ScPdCoIn (F-43m)

This crystal was derived from ScIrCoIn (F-43m) by replacing Ir by Pd.

How was it computed?
r2SCAN: meta-GGA DFT (our DFT code), gave the structure
HSE06: hybrid DFT (our DFT code), relaxed for itself
PBEsol: plane-wave DFT (our DFT code), relaxed for itself
rev-vdW-DF2+SOC: plane-wave DFT (VASP), at the r2SCAN geometry

Computing times, on virtual CPUs of a shared AMD EPYC server
Method | k-points | One run
r2SCAN (our DFT code) | 11×11×11 | 59 s on 1 CPU
PBEsol (our DFT code) | 11×11×11 | 38 s on 1 CPU
rev-vdW-DF2+SOC (VASP) | 11×11×11 | not given
rSCAN (GPAW) | 11×11×11 | not given
HSE06 (our DFT code) | 9×9×9 | 83 s on 8 CPUs
PBEsol+DMFT (w2dynamics) | 16×16×16 | not given
One run is the wall time to compute the 4-atom cell from scratch, at fixed geometry with those k-points, plus any analysis of its bands, orbitals and charges, which differs between methods. DMFT's k-points and times are for primitive cells, which can have fewer atoms, and one run covers its bands and all the iterations of its loop.

r2SCAN tends to overstate a metal's moments. HSE06 tends to make a metal's bands too wide and its moments too large, so a GGA is often nearer to measurement. The density of states is a broadened average over interpolated bands, and can be 20% or more from the value at the Fermi level itself. The spins were started parallel, and another order may lie lower.

What does the calculation predict?
Property | r2SCAN | HSE06 | PBEsol | rev-vdW-DF2+SOC
Formation energy (eV/atom) | −0.577 | −0.780 | −0.516 | n/a
Spin moment per atom (μB) | 0.30 | 0.34 | 0.22 | 0.22
Volume per atom (Å³) | 16.54 | 16.95 | 15.84 | n/a
Bulk modulus (GPa) | n/a | 112 | 134 | n/a
Density of states at E_F (states/eV per atom) | 0.34 | 0.32 | 0.55 | 0.56
Shear modulus (GPa) | n/a | 60 | 50 | n/a
Debye temperature from elasticity (K) | n/a | 353 | 324 | n/a
Highest phonon at Γ (cm⁻¹) | 236 | 233 | 234 | n/a

It has no band gap in r2SCAN, and the states at the Fermi level are mainly Sc d, In p and Co d. It has none in HSE06 either. LDA in the program VASP disagrees on the spin moment per atom, giving 0.00 μB. Dynamical mean-field theory (PBEsol+DMFT in w2dynamics; U = 7.3 eV and J = 0.88 eV on Co d; U = 5.1 eV and J = 0.7 eV on Pd d) describes the paramagnet at 600 K. Such results depend on U and J. The paramagnet is a metal whose quasiparticles are damped, so its mass enhancement is rough. It has a mass enhancement of 2.6 and unscreened d moments of up to 0.9 μB.

What is known of its stability?
At 0 K, r2SCAN finds no imaginary vibration at the zone centre.

Where are the atoms?
The crystal is cubic (F-43m). Its primitive cell in extended XYZ format, in Å:
4
Lattice="0 3.2099 3.2099 3.2099 0 3.2099 3.2099 3.2099 0" pbc="T T T"
Sc 0 0 0
Co 4.815 4.815 4.815
In 3.21 3.21 3.21
Pd 1.605 1.605 1.605